Relaxed structures: Mg3PdZn

Films of Mg3PdZn were cut with (001) or (110) faces. Each has the bulk's composition, and bare surfaces. Indices refer to the conventional cell of the ordered crystal (C2/m). The in-plane lattice was held at the bulk's, and all atoms relaxed.

Mg3PdZn (C2/m), relaxed in PBEsol:
{"group": "C2/m", "cell": {"a": 13.439, "b": 4.581, "c": 5.685, "beta": 97.92}, "sites": [["Mg", "4i", 0.012, 0, 0.2526], ["Mg", "4i", 0.1161, 0.5, 0.9699], ["Mg", "4i", 0.2079, 0, 0.6512], ["Pd", "4i", 0.1983, 0, 0.1479], ["Zn", "4i", 0.0951, 0.5, 0.4728]]}

The (001) surface of Mg3PdZn (C2/m), 11.3 Å film, relaxed in r2SCAN:
20
Lattice="4.5907 0 0 -2.2953 6.7394 0 0 0 23.9557" pbc="T T F"
Mg 2.295 6.167 7.262
Mg 0 2.431 7.419
Zn 0 5.026 7.416
Pd 2.295 3.729 8.445
Mg 2.295 0.878 8.709
Mg 0 4.175 9.855
Pd 0 1.587 10.025
Mg 2.295 5.798 10.35
Mg 2.295 2.819 11.183
Zn 2.295 0.058 11.415
Zn 0 4.325 12.54
Mg 0 1.563 12.773
Mg 2.295 5.324 13.606
Pd 2.295 2.795 13.931
Mg 2.295 0.207 14.101
Mg 0 3.504 15.247
Pd 0 0.653 15.51
Mg 2.295 1.951 16.536
Zn 0 6.096 16.54
Mg 2.295 4.955 16.694

The (001) surface of Mg3PdZn (C2/m), 11.3 Å film, relaxed in PBEsol:
20
Lattice="4.5805 0 0 -2.2903 6.7194 0 0 0 23.9557" pbc="T T F"
Mg 2.29 6.161 7.224
Mg 0 2.433 7.434
Zn 0 5.027 7.489
Pd 2.29 3.732 8.461
Mg 2.29 0.901 8.697
Mg 0 4.133 9.9
Pd 0 1.559 10.046
Mg 2.29 5.76 10.319
Mg 2.29 2.797 11.185
Zn 2.29 0.05 11.376
Zn 0 4.319 12.58
Mg 0 1.572 12.77
Mg 2.29 5.329 13.637
Pd 2.29 2.811 13.909
Mg 2.29 0.236 14.055
Mg 0 3.468 15.259
Pd 0 0.638 15.495
Mg 2.29 1.936 16.522
Zn 0 6.062 16.467
Mg 2.29 4.928 16.732

The (110) surface of Mg3PdZn (C2/m), 8.7 Å film, relaxed in r2SCAN:
20
Lattice="5.7013 0.0085 0 -0.918 7.0602 0 0 0 20.8389" pbc="T T F"
Mg -0.028 4.94 6.794
Zn 2.702 5.779 6.902
Mg 1.987 0.888 7.323
Mg 4.878 1.035 7.432
Mg 3.311 3.437 8.18
Pd 0.642 3.002 8.414
Pd 4.36 5.835 8.941
Mg 1.403 5.547 9.365
Zn 3.597 1.181 9.974
Mg 0.708 0.898 10.186
Mg 5 3.597 10.653
Zn 2.111 3.314 10.865
Mg 3.387 6.008 11.474
Pd 0.43 5.72 11.898
Pd 5.066 1.493 12.424
Mg 2.397 1.058 12.658
Mg 0.83 3.46 13.407
Mg 3.721 3.607 13.516
Zn 2.088 5.776 13.936
Mg 4.819 6.615 14.045

The (110) surface of Mg3PdZn (C2/m), 8.7 Å film, relaxed in PBEsol:
20
Lattice="5.6852 0 0 -0.9258 7.0383 0 0 0 20.8389" pbc="T T F"
Mg -0.064 4.954 6.776
Zn 2.676 5.732 6.905
Mg 1.979 0.92 7.27
Mg 4.864 0.996 7.462
Mg 3.309 3.402 8.189
Pd 0.619 3.019 8.413
Pd 4.328 5.775 8.974
Mg 1.394 5.54 9.346
Zn 3.595 1.163 10.004
Mg 0.71 0.899 10.165
Mg 4.975 3.572 10.674
Zn 2.09 3.308 10.835
Mg 3.366 5.97 11.493
Pd 0.431 5.735 11.865
Pd 5.066 1.452 12.426
Mg 2.376 1.07 12.65
Mg 0.821 3.476 13.377
Mg 3.706 3.552 13.569
Zn 2.083 5.778 13.934
Mg -0.861 6.555 14.063
